Relaxed structures: Ba3YNb2O9

One point defect at a time was put into Ba3YNb2O9: Nb vacancy; Ba vacancy (site 2 of 2). The perfect cell has 30 atoms. Its lattice was held, and the atoms relaxed.

Ba3YNb2O9 (P-3m1), relaxed in r2SCAN:
{"group": "P-3m1", "cell": {"a": 5.918, "c": 7.263}, "sites": [["Ba", "1a", 0, 0, 0], ["Ba", "2d", "1/3", "2/3", 0.3302], ["Nb", "2d", "1/3", "2/3", 0.8365], ["O", "3e", 0, 0.5, 0], ["O", "6i", 0.1752, 0.3505, 0.6813], ["Y", "1b", 0, 0, 0.5]]}

Ba3YNb2O9 (P-3m1), relaxed in r2SCAN+SOC:
{"group": "P-3m1", "cell": {"a": 5.917, "c": 7.264}, "sites": [["Ba", "1a", 0, 0, 0], ["Ba", "2d", "1/3", "2/3", 0.6698], ["Nb", "2d", "1/3", "2/3", 0.1634], ["O", "3e", 0, 0.5, 0], ["O", "6i", 0.1752, 0.3505, 0.3187], ["Y", "1b", 0, 0, 0.5]]}

A neutral Nb vacancy in Ba3YNb2O9 (P-3m1), 30-atom cell, relaxed in r2SCAN:
29
Lattice="5.9176 0 0 -2.9588 5.1248 0 0 0 14.5267" pbc="T T T"
Nb 2.959 1.708 1.154
O 1.562 0.902 2.212
O 4.355 0.902 2.212
O 2.959 3.321 2.212
Ba 0 3.417 2.639
Y 0 0 3.498
O 0 1.715 4.824
O -1.474 4.267 4.824
O 1.474 4.267 4.824
Ba 2.959 1.708 5.08
Ba 0 0 7.058
O 2.959 0.115 7.411
O 1.579 2.505 7.411
O 4.338 2.505 7.411
Nb 2.959 1.708 8.455
Ba 0 3.417 9.326
O 1.571 0.907 9.73
O 4.347 0.907 9.73
O 2.959 3.311 9.73
Y 0 0 10.885
Ba 2.959 1.708 12.048
O 0 1.79 12.294
O -1.409 4.23 12.294
O 1.409 4.23 12.294
Nb 0 3.417 13.302
Ba 0 0 14.495
O 2.959 0.009 14.509
O 1.487 2.558 14.509
O 4.43 2.558 14.509

A neutral Nb vacancy in Ba3YNb2O9 (P-3m1), 30-atom cell, relaxed in PBEsol:
29
Lattice="5.8795 0 0 -2.9397 5.0918 0 0 0 14.4386" pbc="T T T"
Nb 2.94 1.697 1.152
O 1.545 0.892 2.21
O 4.335 0.892 2.21
O 2.94 3.308 2.21
Ba 0 3.395 2.647
Y 0 0 3.504
O 0 1.717 4.805
O -1.453 4.233 4.805
O 1.453 4.233 4.805
Ba 2.94 1.697 5.051
Ba 0 0 7.01
O 2.94 0.104 7.343
O 1.56 2.494 7.343
O 4.32 2.494 7.343
Nb 2.94 1.697 8.391
Ba 0 3.395 9.234
O 1.562 0.902 9.663
O 4.317 0.902 9.663
O 2.94 3.288 9.663
Y 0 0 10.814
Ba 2.94 1.697 11.965
O 0 1.767 12.222
O -1.41 4.208 12.222
O 1.41 4.208 12.222
Nb 0 3.395 13.226
Ba 0 0 14.416
O 2.94 0.01 14.425
O 1.478 2.541 14.425
O 4.401 2.541 14.425

A neutral Ba vacancy (site 2 of 2) in Ba3YNb2O9 (P-3m1), 30-atom cell, relaxed in r2SCAN:
29
Lattice="5.9176 0 0 -2.9588 5.1248 0 0 0 14.5267" pbc="T T T"
Ba 0 0 0.043
Nb 2.959 1.708 1.299
O 1.567 0.905 2.276
O 4.351 0.905 2.276
O 2.959 3.316 2.276
Y 0 0 3.538
Ba 2.959 1.708 4.829
O 0 1.756 5.04
O -1.438 4.247 5.04
O 1.438 4.247 5.04
Nb 0 3.417 5.977
Ba 0 0 7.281
O 2.959 0.009 7.275
O 1.488 2.558 7.275
O 4.43 2.558 7.275
Nb 2.959 1.708 8.467
O 1.561 0.901 9.558
O 4.357 0.901 9.558
O 2.959 3.322 9.558
Ba 0 3.417 9.727
Y 0 0 10.956
Ba 2.959 1.708 12.203
O 0 1.822 12.185
O -1.381 4.214 12.185
O 1.381 4.214 12.185
Nb 0 3.417 13.443
O 2.959 0.028 14.422
O 1.504 2.548 14.422
O 4.414 2.548 14.422

A neutral Ba vacancy (site 2 of 2) in Ba3YNb2O9 (P-3m1), 30-atom cell, relaxed in PBEsol:
29
Lattice="5.8795 0 0 -2.9397 5.0918 0 0 0 14.4386" pbc="T T T"
Ba 0 0 0.049
Nb 2.94 1.697 1.284
O 1.549 0.894 2.261
O 4.33 0.894 2.261
O 2.94 3.303 2.261
Y 0 0 3.523
Ba 2.94 1.697 4.799
O 0 1.735 5.013
O -1.437 4.224 5.013
O 1.437 4.224 5.013
Nb 0 3.395 5.95
Ba 0 0 7.234
O 2.94 0.007 7.232
O 1.476 2.543 7.232
O 4.404 2.543 7.232
Nb 2.94 1.697 8.415
O 1.545 0.892 9.501
O 4.335 0.892 9.501
O 2.94 3.308 9.501
Ba 0 3.395 9.673
Y 0 0 10.886
Ba 2.94 1.697 12.136
O 0 1.811 12.105
O -1.372 4.187 12.105
O 1.372 4.187 12.105
Nb 0 3.395 13.357
O 2.94 0.035 14.33
O 1.501 2.528 14.33
O 4.379 2.528 14.33

A neutral Ba vacancy (site 2 of 2) in Ba3YNb2O9 (P-3m1), 30-atom cell, relaxed in r2SCAN+SOC:
29
Lattice="5.9175 0 0 -2.9587 5.1247 0 0 0 14.5272" pbc="T T T"
Ba 0 0 0.042
Nb 2.959 1.708 1.299
O 1.567 0.905 2.276
O 4.351 0.905 2.276
O 2.959 3.315 2.276
Y 0 0 3.539
Ba 2.959 1.708 4.829
O 0 1.756 5.04
O -1.438 4.247 5.04
O 1.438 4.247 5.04
Nb 0 3.416 5.978
Ba 0 0 7.281
O 2.959 0.009 7.275
O 1.488 2.558 7.275
O 4.43 2.558 7.275
Nb 2.959 1.708 8.467
O 1.561 0.901 9.558
O 4.357 0.901 9.558
O 2.959 3.322 9.558
Ba 0 3.416 9.727
Y 0 0 10.956
Ba 2.959 1.708 12.204
O 0 1.822 12.185
O -1.381 4.214 12.185
O 1.381 4.214 12.185
Nb 0 3.416 13.443
O 2.959 0.028 14.422
O 1.503 2.548 14.422
O 4.414 2.548 14.422
